RbLiTaNbO6 (R3m)

This crystal was built from KLiTa2O6 (R3; itself made from LiTaO3 by substitution) by replacing 50% of the Ta by Nb in an ordered pattern, then replacing K by Rb.

Method
VASP relaxed the cell in PBEsol, with PBE PAW potentials (Li_sv, O, Rb_sv, Nb_sv, Ta_pv), a 520 eV cutoff, Gaussian smearing of 0.02 eV. A copy was also relaxed with the machine-learned potential SevenNet-l3i5+D3(BJ).

Computing times, on virtual CPUs of a shared server
Method | k-points | One run
PBEsol (VASP) | 6×6×6 | 3.2 min on 1 CPU
SevenNet-l3i5+D3(BJ) | n/a | under 1 s on 1 CPU
One run is the wall time to compute the 10-atom cell from scratch, at fixed geometry with those k-points, plus any analysis of its bands, orbitals and charges, which differs between methods.

Structure
The crystal is trigonal (R3m). Its primitive cell in fractional coordinates:
a, b, c = 5.7, 5.7, 5.7 Å; α, β, γ = 59.09°, 59.09°, 59.09°
Li 0.1923 0.1923 0.1923
O 0.2615 0.2615 0.7762
O 0.2608 0.7609 0.761
O 0.761 0.2608 0.7609
O 0.7609 0.761 0.2608
O 0.2615 0.7762 0.2615
O 0.7762 0.2615 0.2615
Rb 0.7534 0.7534 0.7534
Nb 0.9956 0.9956 0.9956
Ta 0.5003 0.5003 0.5003

Properties
Property | PBEsol | SevenNet-l3i5+D3(BJ)
Band gap (eV) | 2.52 | n/a
Formation energy (eV/atom) | −2.625 | −2.517
Volume per atom (Å³) | 12.82 | 13.17
Harmonic-mean electron mass (m_e) | 0.759 | n/a
Harmonic-mean hole mass (m_e) | 1.52 | n/a

In PBEsol the gap is direct; the valence edge is mainly O p; the conduction edge is mainly Nb d and Ta d.

Stability
At 0 K, SevenNet-l3i5+D3(BJ) finds it unstable against strain.